Crystal record: VCr3 (Cmcm)

The starting structure is a calculated one from the Open Quantum Materials Database.

Method
Our DFT code relaxed the cell in r2SCAN, with our DFT code's soft PAW datasets, plane waves to 500 eV, Gaussian smearing of 0.1 eV. That geometry also served for the hybrid HSE06 (our DFT code). A copy was also relaxed with PBEsol (our DFT code).

Computing times, on virtual CPUs of a shared Intel Xeon server
Method | k-points | One run
r2SCAN (our DFT code) | 8×8×9 | 97 s on 1 CPU
r2SCAN (VASP) | 8×8×9 | not given
PBEsol (our DFT code) | 8×8×9 | 50 s on 1 CPU
r2SCAN+rVV10 (our DFT code) | 8×8×9 | 75 s on 1 CPU
HSE06 (our DFT code) | 8×8×9 | 63 s on 8 CPUs
One run is the wall time to compute the 8-atom cell from scratch, at fixed geometry with those k-points, plus any analysis of its bands, orbitals and charges, which differs between methods.

The properties listed below are for a state with no moment on Cr. HSE06 tends to make a metal's bands too wide and its moments too large, so a GGA is often nearer to measurement. The density of states is a broadened average over interpolated bands, and can be 20% or more from the value at the Fermi level itself.

Structure
The crystal is orthorhombic (Cmcm). Its primitive cell in JSON:
{"lattice_angstrom": [[2.8604, -4.0448, 0.0], [2.8604, 4.0448, 0.0], [0.0, 0.0, 4.0503]], "species": ["V", "V", "Cr", "Cr", "Cr", "Cr", "Cr", "Cr"], "fractional": [[0.8752, 0.1248, 0.75], [0.1248, 0.8752, 0.25], [0.3748, 0.6252, 0.75], [0.6252, 0.3748, 0.25], [0.8726, 0.6225, 0.75], [0.1274, 0.3775, 0.25], [0.6225, 0.8726, 0.25], [0.3775, 0.1274, 0.75]]}

Properties
Property | r2SCAN | HSE06 | PBEsol
Formation energy (eV/atom) | 0.131 | n/a | −0.066
Volume per atom (Å³) | 11.72 | n/a | 11.52
Bulk modulus (GPa) | n/a | n/a | 261
Density of states at E_F (states/eV per atom) | 0.51 | 0.40 | 0.55
Shear modulus (GPa) | n/a | n/a | 110

It has no band gap in r2SCAN, and the states at the Fermi level are mainly Cr d. It has none in HSE06 either.

Stability
At 0 K, PBEsol finds no imaginary vibration at the zone centre. In r2SCAN it is unstable against its elements.